Crystal record: Cs4MnPd3F12 (R-3m)

The starting structure is that of Cs4CdNi3F12 (R-3m), with Cd replaced by Mn, and Ni replaced by Pd.

VASP relaxed the atoms and the lattice in PBE+U, with PBE PAW potentials (F, Mn_pv, Pd, Cs_sv), a 520 eV cutoff, Gaussian smearing of 0.05 eV, U = 3.9 eV on Mn d and 4×4×4 k-points along the computed cell's own vectors. r2SCAN was run once at that geometry, with no U, from the same starting spins. The spins are collinear and spin–orbit coupling is left out, so no moment has an orbital part. An atom's moment is the part within a sphere round it, so the atoms' moments needn't add up to the cell's. In a test, such moments on V to Ni lay typically 0.2 to 0.4 μB from measured ordered moments.

Computing times, on virtual CPUs of a shared Intel Xeon server
Method | k-points | Work | Runs | Total CPU time
PBE+U (VASP) | 4×4×4 | 1 cell of 20 atoms, relaxed | 22 | 29 h
r2SCAN (VASP) | 4×4×4 | 1 cell of 20 atoms, fixed geometry | 1 | 21 h
A total includes any relaxation, mostly from another method's geometry, and further runs for band edges, spin states, other properties or references, whose cells and meshes can differ.

The PBE+U formation energy is against the pure elements, each relaxed by the same method but with no U on Mn. It includes the fitted corrections of Wang et al. (2021) that the Materials Project uses: −0.462 eV for each F and −1.668 eV for each Mn. In a test on known compounds, such values lay typically 0.05 eV per atom from measured enthalpies, and over 0.18 in one case of ten. It doesn't show whether the crystal is stable against other compounds.

The crystal is trigonal (R-3m). Its 20-atom cell in extended XYZ format, in Å:
20
Lattice="3.1714 5.493 0 -3.1714 5.493 0 0 -3.662 10.6612" pbc="T T T"
F 0.002 5.308 3.859
F 1.434 2.827 3.859
F 0.002 1.748 1.179
F 0.002 5.56 9.467
F -1.649 4.607 1.179
F 0.002 2 6.787
F 1.652 2.701 9.467
F -1.431 4.481 6.787
F 1.434 4.481 6.787
F 1.652 4.607 1.179
F -1.649 2.701 9.467
F -1.431 2.827 3.859
Mn 0.002 7.316 10.654
Pd 0.002 3.654 2.333
Pd 0.002 3.654 8.313
Pd 0.002 3.654 5.323
Cs 0.002 7.316 1.472
Cs 0.002 7.316 6.582
Cs 0.002 -0.008 9.175
Cs 0.002 -0.008 4.064

Spin moments in μB, in the same order of atoms:
PBE+U: 0.01 0.01 −0.06 −0.06 −0.06 0.01 −0.06 0.01 0.01 −0.06 −0.06 0.01 4.53 −1.39 −1.39 1.41 0.00 0.00 0.00 0.00
r2SCAN: 0.01 0.01 −0.04 −0.04 −0.04 0.01 −0.04 0.01 0.01 −0.04 −0.04 0.01 4.42 −1.46 −1.46 1.51 0.00 0.00 0.00 0.00

Net spin moment of the 20-atom cell: PBE+U gives 3.00 μB, r2SCAN gives 3.00 μB
Formation energy: PBE+U gives −2.325 eV/atom
Volume: PBE+U gives 18.57 Å³ per atom

In PBE+U the state given has antiparallel spins that don't cancel, and a gap at the computed k-points. Its spins started with sizes of 5 μB on Mn. The crystal was relaxed from a start with parallel spins. No other order was tried, so the true one is left open. While the symmetry was kept, the lowest of these states had partly filled d levels and no gap. So it was relaxed again with no symmetry, which lets the d orbitals fill otherwise. That lowered it by 81 meV per atom, and gave the structure and values here. The orders weren't compared again. Any distortions of under 0.02 Å were then averaged out.